Relaxed structures: CdSnO3

In CdSnO3, a fraction x of the Cd atoms was replaced by Zn. Every composition used one cell of 10 atoms with 2 of these sites, and the atoms and the lattice relaxed.

CdSnO3 (R-3), relaxed in PBE+D3(BJ) (our DFT code):
{"group": "R-3", "cell": {"a": 5.52, "c": 15.048}, "sites": [["Cd", "6c", 0, 0, 0.3671], ["O", "18f", 0.0206, 0.6359, 0.4229], ["Sn", "6c", 0, 0, 0.1538]]}

ZnCdSn2O6 (R3), relaxed in PBEsol (VASP):
{"group": "R3", "cell": {"a": 5.415, "c": 14.417}, "sites": [["Cd", "3a", 0, 0, 0.3701], ["O", "9b", 0.0239, 0.6674, 0.9117], ["O", "9b", 0.0258, 0.3975, 0.4186], ["Sn", "3a", 0, 0, 0.1529], ["Sn", "3a", 0, 0, 0.8499], ["Zn", "3a", 0, 0, 0.6362]]}

ZnCdSn2O6 (R3), relaxed in PBE+D3(BJ) (our DFT code):
{"group": "R3", "cell": {"a": 5.442, "c": 14.486}, "sites": [["Cd", "3a", 0, 0, 0.6293], ["O", "9b", 0.0016, 0.6907, 0.755], ["O", "9b", 0.0632, 0.3582, 0.9144], ["Sn", "3a", 0, 0, 0.1504], ["Sn", "3a", 0, 0, 0.847], ["Zn", "3a", 0, 0, 0.3651]]}

ZnCdSn2O6 (R3), relaxed in r2SCAN (our DFT code):
{"group": "R3", "cell": {"a": 5.399, "c": 14.44}, "sites": [["Cd", "3a", 0, 0, 0.3696], ["O", "9b", 0.0238, 0.6682, 0.9111], ["O", "9b", 0.0245, 0.3969, 0.4194], ["Sn", "3a", 0, 0, 0.1534], ["Sn", "3a", 0, 0, 0.8493], ["Zn", "3a", 0, 0, 0.6361]]}

ZnSnO3 (R-3), relaxed in PBE+D3(BJ) (our DFT code):
{"group": "R-3", "cell": {"a": 5.343, "c": 14.115}, "sites": [["O", "18f", 0.0072, 0.7015, 0.7514], ["Sn", "6c", 0, 0, 0.1493], ["Zn", "6c", 0, 0, 0.3658]]}
